Crystal record: Sr2TeI2 (P-3m1)

The starting structure is a calculated one from the Alexandria database (agm005813097).

How was it computed?
The geometry is from r2SCAN+D3(BJ) (VASP, 450 eV cutoff) under symmetry constraints. Single-point runs followed with the hybrid HSE06+D3(BJ) (VASP). Values from rev-vdW-DF2 (VASP) follow a separate relaxation.

Computing times, on virtual CPUs of a shared Intel Xeon server
Method | k-points | One run
r2SCAN+D3(BJ) (VASP) | 6×6×2 | 91 s on 1 CPU
rev-vdW-DF2 (VASP) | 6×6×2 | 2.4 min on 1 CPU
MVS (VASP) | 6×6×2 | 81 s on 1 CPU
r2SCAN+rVV10 (VASP) | 6×6×2 | 3.7 min on 1 CPU
DD-r2SCANH (VASP) | 3×3×1 | 58 s on 1 CPU
HSE06+D3(BJ) (VASP) | 3×3×1 | 67 s on 1 CPU
HSE06+BSE (VASP) | 7×7×3 | 14 min on 16 CPUs
One run is the wall time to compute the 5-atom cell from scratch, at fixed geometry with those k-points, plus any analysis of its bands, orbitals and charges, which differs between methods. One run of DD-r2SCANH (VASP) leaves out the run for its permittivity. The time of a method with +BSE in its name includes its semilocal bands and screening, but not the run whose gap it borrows.

Spin-orbit coupling is left out of the properties listed below, though the crystal holds I and Te. The formation energy's elemental references include the I2 molecule. Optical values are for the mean permittivity over polarisations, from direct transitions, broadened by 0.1 eV or more, and lack excitons, local fields and phonons. They have a k-mesh of their own (10×10×4), which can leave them a few per cent off. For HSE06+D3(BJ) they come from its own bands, often on a coarser mesh. The onset of absorption is not the band gap. In tests on known crystals, it was typically 23% too low in PBEsol and 8% too low in r2SCAN, but 9% too high with the hybrid HSE06. In tests on transparent crystals, the index at 589 nm was typically 11% too high in PBEsol and 6% too high in r2SCAN, and 3 or 4% off with the hybrid HSE06.

Where are the atoms?
The crystal is trigonal (P-3m1). Its primitive cell in extended XYZ format, in Å:
5
Lattice="4.1069 -2.3712 0.0218 4.1069 2.3712 0.0218 -0.0574 0 10.8411" pbc="T T T"
Sr 2.691 0 8.928
Sr 5.466 0 1.957
Te 0 0 0
I 2.718 0 3.744
I 5.438 0 7.141

What does the calculation predict?
Property | r2SCAN+D3(BJ) | HSE06+D3(BJ) | rev-vdW-DF2
Band gap (eV) | 3.11 | 3.53 | 2.64
Formation energy (eV/atom) | −2.141 | n/a | −1.932
Volume per atom (Å³) | 42.23 | n/a | 41.78
Onset of strong absorption (10 per μm), in eV | 3.71 | 4.18 | 3.24
Reflectance at 589 nm (%) | 13.7 | 12.5 | 16.7
Refractive index at 589 nm | 2.17 | 2.09 | 2.38

In r2SCAN+D3(BJ) the gap is indirect; the valence edge is mainly Te p and I p; the conduction edge is mainly Sr d. Local-orbital PBEsol+D3(BJ) in the program SIESTA disagrees on the volume per atom, giving 38.64 Å³. Excitons were added by the Bethe-Salpeter equation (HSE06+BSE, in VASP), on PBEsol bands moved rigidly to the gap of HSE06+D3(BJ). In tests, such excitons' binding energies lay up to 35% above those of published calculations. The ions are held still. In a polar crystal their screening weakens the real binding, at times severalfold if it is well under 1 eV. The equation's k-mesh and limited bands can put its refractive index 5% off, or 10% near the absorption edge. HSE06's gap is often 1 to 3 eV too narrow in a wide-gap crystal, and about 1 eV in a thin film, which puts the excitons too low by as much, and an index up to 15% too high. In HSE06+BSE, the lowest direct exciton's binding energy is 0.58 eV, the lowest bright exciton's energy is 3.50 eV, the onset of strong absorption is 3.34 eV and the mean refractive index at 589 nm is 2.37. The binding energy counts from the smallest direct gap, and that exciton is dark or weak.

What is known of its stability?
At 0 K, rev-vdW-DF2 finds no imaginary vibration at the zone centre.